Relaxed structures: FeCuC5N6O

Biaxial strain was applied to FeCuC5N6O in the (110) plane. Positive strain is tensile. The atoms and the rest of the lattice relaxed, so that the only stress is the imposed one.

FeCuC5N6O (I4mm), spin-polarized, relaxed in r2SCAN (VASP):
{"group": "I4mm", "cell": {"a": 7.085, "c": 10.893}, "sites": [["C", "2a", 0, 0, 0.3028], ["C", "8c", 0.1906, 0.1906, 0.4689], ["Cu", "2a", 0, 0, 0.9973], ["Fe", "2a", 0, 0, 0.4795], ["N", "2a", 0, 0, 0.1962], ["N", "2a", 0, 0, 0.6309], ["N", "8c", 0.1938, 0.1938, 0.9721], ["O", "2a", 0, 0, 0.7359]]}

FeCuC5N6O (I4mm), spin-polarized, relaxed in PBEsol (VASP):
{"group": "I4mm", "cell": {"a": 7.032, "c": 10.873}, "sites": [["C", "2a", 0, 0, 0.3034], ["C", "8c", 0.19, 0.19, 0.468], ["Cu", "2a", 0, 0, 0.9998], ["Fe", "2a", 0, 0, 0.4789], ["N", "2a", 0, 0, 0.1961], ["N", "2a", 0, 0, 0.6303], ["N", "8c", 0.1929, 0.1929, 0.9726], ["O", "2a", 0, 0, 0.7359]]}

FeCuC5N6O (I4mm), spin-polarized, relaxed in HSE06 (VASP):
{"group": "I4mm", "cell": {"a": 7.108, "c": 11.004}, "sites": [["C", "2a", 0, 0, 0.3037], ["C", "8c", 0.1902, 0.1902, 0.4691], ["Cu", "2a", 0, 0, 0.9992], ["Fe", "2a", 0, 0, 0.4785], ["N", "2a", 0, 0, 0.1986], ["N", "2a", 0, 0, 0.6274], ["N", "8c", 0.1951, 0.1951, 0.9733], ["O", "2a", 0, 0, 0.7301]]}

FeCuC5N6O (I4mm), -0.8% biaxial strain in the (110) plane, spin-polarized, relaxed in r2SCAN (VASP):
{"group": "Fmm2", "cell": {"a": 9.94, "b": 10.045, "c": 10.805}, "sites": [["C", "4a", 0, 0, 0.3027], ["C", "8c", 0, 0.1901, 0.4693], ["C", "8d", 0.1907, 0, 0.4686], ["Cu", "4a", 0, 0, 0.9968], ["Fe", "4a", 0, 0, 0.4803], ["N", "4a", 0, 0, 0.1953], ["N", "4a", 0, 0, 0.6328], ["N", "8c", 0, 0.1945, 0.9717], ["N", "8d", 0.1928, 0, 0.9706], ["O", "4a", 0, 0, 0.7386]]}

FeCuC5N6O (I4mm), -0.8% biaxial strain in the (110) plane, spin-polarized, relaxed in PBEsol (VASP):
{"group": "Fmm2", "cell": {"a": 9.865, "b": 9.969, "c": 10.786}, "sites": [["C", "4a", 0, 0, 0.3033], ["C", "8c", 0, 0.1895, 0.4685], ["C", "8d", 0.1901, 0, 0.4674], ["Cu", "4a", 0, 0, 0.9992], ["Fe", "4a", 0, 0, 0.4797], ["N", "4a", 0, 0, 0.1952], ["N", "4a", 0, 0, 0.6322], ["N", "8c", 0, 0.1936, 0.9726], ["N", "8d", 0.192, 0, 0.9708], ["O", "4a", 0, 0, 0.7386]]}

FeCuC5N6O (I4mm), -0.8% biaxial strain in the (110) plane, spin-polarized, relaxed in HSE06 (VASP):
{"group": "Fmm2", "cell": {"a": 9.971, "b": 10.075, "c": 10.917}, "sites": [["C", "4a", 0, 0, 0.3036], ["C", "8c", 0, 0.1897, 0.4694], ["C", "8d", 0.1903, 0, 0.4687], ["Cu", "4a", 0, 0, 0.9984], ["Fe", "4a", 0, 0, 0.4793], ["N", "4a", 0, 0, 0.1977], ["N", "4a", 0, 0, 0.6293], ["N", "8c", 0, 0.1958, 0.9729], ["N", "8d", 0.1941, 0, 0.9719], ["O", "4a", 0, 0, 0.7328]]}

FeCuC5N6O (I4mm), +0.8% biaxial strain in the (110) plane, spin-polarized, relaxed in r2SCAN (VASP):
{"group": "Fmm2", "cell": {"a": 9.997, "b": 10.1, "c": 10.979}, "sites": [["C", "4a", 0, 0, 0.697], ["C", "8c", 0, 0.1904, 0.5308], ["C", "8d", 0.191, 0, 0.5313], ["Cu", "4a", 0, 0, 0.0021], ["Fe", "4a", 0, 0, 0.5212], ["N", "4a", 0, 0, 0.3709], ["N", "4a", 0, 0, 0.8028], ["N", "8c", 0, 0.1948, 0.0267], ["N", "8d", 0.1931, 0, 0.0273], ["O", "4a", 0, 0, 0.2668]]}

FeCuC5N6O (I4mm), +0.8% biaxial strain in the (110) plane, spin-polarized, relaxed in PBEsol (VASP):
{"group": "Fmm2", "cell": {"a": 9.922, "b": 10.025, "c": 10.96}, "sites": [["C", "4a", 0, 0, 0.3036], ["C", "8c", 0, 0.1897, 0.4684], ["C", "8d", 0.1904, 0, 0.4676], ["Cu", "4a", 0, 0, 0.0004], ["Fe", "4a", 0, 0, 0.4781], ["N", "4a", 0, 0, 0.197], ["N", "4a", 0, 0, 0.6283], ["N", "8c", 0, 0.194, 0.9741], ["N", "8d", 0.1923, 0, 0.9731], ["O", "4a", 0, 0, 0.7331]]}

FeCuC5N6O (I4mm), +0.8% biaxial strain in the (110) plane, spin-polarized, relaxed in HSE06 (VASP):
{"group": "Fmm2", "cell": {"a": 10.028, "b": 10.132, "c": 11.093}, "sites": [["C", "4a", 0, 0, 0.3039], ["C", "8c", 0, 0.1899, 0.4693], ["C", "8d", 0.1906, 0, 0.4688], ["Cu", "4a", 0, 0, 0.9999], ["Fe", "4a", 0, 0, 0.4777], ["N", "4a", 0, 0, 0.1996], ["N", "4a", 0, 0, 0.6254], ["N", "8c", 0, 0.1962, 0.9744], ["N", "8d", 0.1945, 0, 0.974], ["O", "4a", 0, 0, 0.7273]]}

FeCuC5N6O (I4mm), +1.6% biaxial strain in the (110) plane, spin-polarized, relaxed in r2SCAN (VASP):
{"group": "Fmm2", "cell": {"a": 9.975, "b": 10.18, "c": 11.066}, "sites": [["C", "4a", 0, 0, 0.6968], ["C", "8c", 0, 0.1901, 0.5307], ["C", "8d", 0.1914, 0, 0.5316], ["Cu", "4a", 0, 0, 0.0012], ["Fe", "4a", 0, 0, 0.522], ["N", "4a", 0, 0, 0.3729], ["N", "4a", 0, 0, 0.8019], ["N", "8c", 0, 0.1959, 0.0257], ["N", "8d", 0.1925, 0, 0.0265], ["O", "4a", 0, 0, 0.2695]]}

FeCuC5N6O (I4mm), +1.6% biaxial strain in the (110) plane, spin-polarized, relaxed in PBEsol (VASP):
{"group": "Fmm2", "cell": {"a": 9.9, "b": 10.104, "c": 11.047}, "sites": [["C", "4a", 0, 0, 0.6962], ["C", "8c", 0, 0.1895, 0.5313], ["C", "8d", 0.1908, 0, 0.5326], ["Cu", "4a", 0, 0, 0.999], ["Fe", "4a", 0, 0, 0.5226], ["N", "4a", 0, 0, 0.3736], ["N", "4a", 0, 0, 0.802], ["N", "8c", 0, 0.1951, 0.0247], ["N", "8d", 0.1917, 0, 0.0264], ["O", "4a", 0, 0, 0.2696]]}

FeCuC5N6O (I4mm), +1.6% biaxial strain in the (110) plane, other dimensions held, spin-polarized, relaxed in r2SCAN (VASP):
{"group": "Fmm2", "cell": {"a": 10.02, "b": 10.18, "c": 11.066}, "sites": [["C", "4a", 0, 0, 0.6969], ["C", "8c", 0, 0.1902, 0.5307], ["C", "8d", 0.1913, 0, 0.5314], ["Cu", "4a", 0, 0, 0.0014], ["Fe", "4a", 0, 0, 0.5221], ["N", "4a", 0, 0, 0.3729], ["N", "4a", 0, 0, 0.802], ["N", "8c", 0, 0.1957, 0.0257], ["N", "8d", 0.193, 0, 0.0263], ["O", "4a", 0, 0, 0.2696]]}

FeCuC5N6O (I4mm), +1.6% biaxial strain in the (110) plane, other dimensions held, spin-polarized, relaxed in PBEsol (VASP):
{"group": "Fmm2", "cell": {"a": 9.945, "b": 10.104, "c": 11.047}, "sites": [["C", "4a", 0, 0, 0.6963], ["C", "8c", 0, 0.1896, 0.5315], ["C", "8d", 0.1907, 0, 0.5323], ["Cu", "4a", 0, 0, 0.9992], ["Fe", "4a", 0, 0, 0.5226], ["N", "4a", 0, 0, 0.3736], ["N", "4a", 0, 0, 0.8021], ["N", "8c", 0, 0.1949, 0.0252], ["N", "8d", 0.1923, 0, 0.0259], ["O", "4a", 0, 0, 0.2697]]}

FeCuC5N6O (I4mm), +1.6% biaxial strain in the (110) plane, other dimensions held, spin-polarized, relaxed in HSE06 (VASP):
{"group": "Fmm2", "cell": {"a": 10.051, "b": 10.212, "c": 11.181}, "sites": [["C", "4a", 0, 0, 0.6961], ["C", "8c", 0, 0.1898, 0.5306], ["C", "8d", 0.191, 0, 0.5312], ["Cu", "4a", 0, 0, 0.9993], ["Fe", "4a", 0, 0, 0.5232], ["N", "4a", 0, 0, 0.3766], ["N", "4a", 0, 0, 0.7996], ["N", "8c", 0, 0.1971, 0.0247], ["N", "8d", 0.1944, 0, 0.025], ["O", "4a", 0, 0, 0.2755]]}
